Relaxed structures: Si

Biaxial strain was applied to pure Si in the (10-10) plane. Positive strain is tensile. The atoms and the rest of the lattice relaxed, so that the only stress is the imposed one.

Si (P63/mmc), relaxed in WC (GPAW):
{"group": "P6_3/mmc", "cell": {"a": 3.828, "c": 6.328}, "sites": [["Si", "4f", "1/3", "2/3", 0.063]]}

Si (P63/mmc), relaxed in LDA (SIESTA):
{"group": "P6_3/mmc", "cell": {"a": 3.819, "c": 6.311}, "sites": [["Si", "4f", "1/3", "2/3", 0.063]]}

Si (P63/mmc), -3% biaxial strain in the (10-10) plane, relaxed in r2SCAN (VASP):
{"group": "Cmcm", "cell": {"a": 3.715, "b": 6.732, "c": 6.145}, "sites": [["Si", "8f", 0, 0.3356, 0.5615]]}

Si (P63/mmc), -3% biaxial strain in the (10-10) plane, relaxed in PBEsol (VASP):
{"group": "Cmcm", "cell": {"a": 3.712, "b": 6.745, "c": 6.134}, "sites": [["Si", "8f", 0, 0.336, 0.5612]]}

Si (P63/mmc), -3% biaxial strain in the (10-10) plane, relaxed in WC (GPAW):
{"group": "Cmcm", "cell": {"a": 3.713, "b": 6.747, "c": 6.138}, "sites": [["Si", "8f", 0, 0.3359, 0.5613]]}

Si (P63/mmc), -3% biaxial strain in the (10-10) plane, relaxed in LDA (SIESTA):
{"group": "Cmcm", "cell": {"a": 3.704, "b": 6.726, "c": 6.121}, "sites": [["Si", "8f", 0, 0.3359, 0.5612]]}

Si (P63/mmc), -1.5% biaxial strain in the (10-10) plane, relaxed in r2SCAN (VASP):
{"group": "Cmcm", "cell": {"a": 3.772, "b": 6.679, "c": 6.24}, "sites": [["Si", "8f", 0, 0.3344, 0.5624]]}

Si (P63/mmc), -1.5% biaxial strain in the (10-10) plane, relaxed in PBEsol (VASP):
{"group": "Cmcm", "cell": {"a": 3.769, "b": 6.683, "c": 6.229}, "sites": [["Si", "8f", 0, 0.3346, 0.5622]]}

Si (P63/mmc), -1.5% biaxial strain in the (10-10) plane, relaxed in WC (GPAW):
{"group": "Cmcm", "cell": {"a": 3.771, "b": 6.684, "c": 6.233}, "sites": [["Si", "8f", 0, 0.3345, 0.5622]]}

Si (P63/mmc), -1.5% biaxial strain in the (10-10) plane, relaxed in LDA (SIESTA):
{"group": "Cmcm", "cell": {"a": 3.761, "b": 6.665, "c": 6.216}, "sites": [["Si", "8f", 0, 0.3345, 0.5622]]}

Si (P63/mmc), +1.5% biaxial strain in the (10-10) plane, relaxed in r2SCAN (VASP):
{"group": "Cmcm", "cell": {"a": 3.887, "b": 6.591, "c": 6.43}, "sites": [["Si", "8f", 0, 0.3324, 0.5635]]}

Si (P63/mmc), +1.5% biaxial strain in the (10-10) plane, relaxed in PBEsol (VASP):
{"group": "Cmcm", "cell": {"a": 3.884, "b": 6.581, "c": 6.419}, "sites": [["Si", "8f", 0, 0.3323, 0.5636]]}

Si (P63/mmc), +1.5% biaxial strain in the (10-10) plane, relaxed in WC (GPAW):
{"group": "Cmcm", "cell": {"a": 3.886, "b": 6.583, "c": 6.423}, "sites": [["Si", "8f", 0, 0.3323, 0.5636]]}

Si (P63/mmc), +1.5% biaxial strain in the (10-10) plane, relaxed in LDA (SIESTA):
{"group": "Cmcm", "cell": {"a": 3.876, "b": 6.567, "c": 6.405}, "sites": [["Si", "8f", 0, 0.3322, 0.5636]]}

Si (P63/mmc), +3% biaxial strain in the (10-10) plane, relaxed in r2SCAN (VASP):
{"group": "Cmcm", "cell": {"a": 3.945, "b": 6.554, "c": 6.525}, "sites": [["Si", "8f", 0, 0.3315, 0.5639]]}

Si (P63/mmc), +3% biaxial strain in the (10-10) plane, relaxed in PBEsol (VASP):
{"group": "Cmcm", "cell": {"a": 3.942, "b": 6.531, "c": 6.514}, "sites": [["Si", "8f", 0, 0.3311, 0.5641]]}

Si (P63/mmc), +3% biaxial strain in the (10-10) plane, relaxed in WC (GPAW):
{"group": "Cmcm", "cell": {"a": 3.943, "b": 6.533, "c": 6.518}, "sites": [["Si", "8f", 0, 0.3311, 0.5641]]}

Si (P63/mmc), +3% biaxial strain in the (10-10) plane, relaxed in LDA (SIESTA):
{"group": "Cmcm", "cell": {"a": 3.933, "b": 6.519, "c": 6.5}, "sites": [["Si", "8f", 0, 0.3311, 0.5641]]}

Si (P63/mmc), +3% biaxial strain in the (10-10) plane, other dimensions held, relaxed in r2SCAN (VASP):
{"group": "Cmcm", "cell": {"a": 3.945, "b": 6.633, "c": 6.525}, "sites": [["Si", "8f", 0, 0.3321, 0.5636]]}

Si (P63/mmc), +3% biaxial strain in the (10-10) plane, other dimensions held, relaxed in PBEsol (VASP):
{"group": "Cmcm", "cell": {"a": 3.942, "b": 6.628, "c": 6.514}, "sites": [["Si", "8f", 0, 0.332, 0.5636]]}

Si (P63/mmc), +3% biaxial strain in the (10-10) plane, other dimensions held, relaxed in WC (GPAW):
{"group": "Cmcm", "cell": {"a": 3.943, "b": 6.631, "c": 6.518}, "sites": [["Si", "8f", 0, 0.332, 0.5636]]}

Si (P63/mmc), +3% biaxial strain in the (10-10) plane, other dimensions held, relaxed in LDA (SIESTA):
{"group": "Cmcm", "cell": {"a": 3.933, "b": 6.614, "c": 6.5}, "sites": [["Si", "8f", 0, 0.332, 0.5636]]}
